Lu3CuSiSe7 (P63)

This crystal was built from La3CuSiSe7 (P63) by replacing La by Lu.

Structure relaxed by PBEsol in the program VASP. Also run on that structure: the hybrid HSE06 (VASP) and r2SCAN (GPAW). Relaxed separately: the machine-learned potential PET-MAD-S 1.6+D3(BJ).

Computing times, on virtual CPUs of a shared Intel Xeon server
Method | k-points | One run
PBEsol (VASP) | 2×2×3 | not given
r2SCAN (GPAW) | 2×2×3 | 48 min on 8 CPUs
PBE0 (VASP) | 1×1×2 | not given
HSE06 (VASP) | 1×1×2 | not given
PET-MAD-S 1.6+D3(BJ) | n/a | under 1 s on 1 CPU
One run is the wall time to compute the 24-atom cell from scratch, at fixed geometry with those k-points, plus any analysis of its bands, orbitals and charges, which differs between methods.

Property | Method and value
Band gap (eV) | PBEsol gives 1.49, HSE06 gives 2.52, r2SCAN gives 1.95
Formation energy (eV/atom) | PBEsol gives −1.239, PET-MAD-S 1.6+D3(BJ) gives −1.436
Volume per atom (Å³) | PBEsol gives 21.45, PET-MAD-S 1.6+D3(BJ) gives 21.80
Bulk modulus (GPa) | PET-MAD-S 1.6+D3(BJ) gives 59
Harmonic-mean electron mass (m_e) | PBEsol gives 0.348, r2SCAN gives 0.395
Harmonic-mean hole mass (m_e) | PBEsol gives 0.62, r2SCAN gives 0.67

In PBEsol the gap is direct; the valence edge is mainly Se p and Cu d. PBE0 typically makes a semiconductor's gap 0.5 eV too wide. The hybrid PBE0 in the program VASP disagrees on the band gap, giving 3.30 eV.

At 0 K, PET-MAD-S 1.6+D3(BJ) finds no imaginary vibration in a supercell of 48 atoms.

Hexagonal, P63 (No. 173), with a = 10.030 Å, c = 5.908 Å
Si 2b (1/3, 2/3, 0.408)
Cu 2a (0, 0, 0.055)
Se 2b (2/3, 1/3, 0.291), 6c (0.2663, 0.1058, 0.033), 6c (0.0946, 0.5204, 0.249)
Lu 6c (0.3567, 0.1374, 0.496)

Si has 4 Se at 2.26 to 2.29 Å.